Relaxed structures: TiMoSe2S2

Biaxial strain was applied to TiMoSe2S2 in the (0001) plane. Positive strain is tensile. Indices refer to the conventional cell of the ordered crystal (P-6m2). The atoms and the rest of the lattice relaxed, so that the only stress is the imposed one.

TiMoSe2S2 (P-6m2), -1% biaxial strain in the (0001) plane, relaxed in PBE+D3(BJ) (VASP):
{"group": "P-6m2", "cell": {"a": 3.24, "c": 12.352}, "sites": [["Mo", "1c", "1/3", "2/3", 0], ["S", "2i", "2/3", "1/3", 0.1242], ["Se", "2h", "1/3", "2/3", 0.3637], ["Ti", "1f", "2/3", "1/3", 0.5]]}

TiMoSe2S2 (P-6m2), -2% biaxial strain in the (0001) plane, relaxed in PBE+D3(BJ) (VASP):
{"group": "P-6m2", "cell": {"a": 3.207, "c": 12.425}, "sites": [["Mo", "1c", "1/3", "2/3", 0], ["S", "2i", "2/3", "1/3", 0.1244], ["Se", "2h", "1/3", "2/3", 0.3632], ["Ti", "1f", "2/3", "1/3", 0.5]]}

TiMoSe2S2 (P-6m2), -3% biaxial strain in the (0001) plane, relaxed in PBE+D3(BJ) (VASP):
{"group": "P-6m2", "cell": {"a": 3.175, "c": 12.487}, "sites": [["Mo", "1c", "1/3", "2/3", 0], ["S", "2i", "2/3", "1/3", 0.1246], ["Se", "2h", "1/3", "2/3", 0.3626], ["Ti", "1f", "2/3", "1/3", 0.5]]}

TiMoSe2S2 (P-6m2), -3% biaxial strain in the (0001) plane, other dimensions held, relaxed in PBE+D3(BJ) (VASP):
{"group": "P-6m2", "cell": {"a": 3.175, "c": 12.287}, "sites": [["Mo", "1c", "1/3", "2/3", 0], ["S", "2i", "2/3", "1/3", 0.1264], ["Se", "2h", "1/3", "2/3", 0.3608], ["Ti", "1f", "2/3", "1/3", 0.5]]}
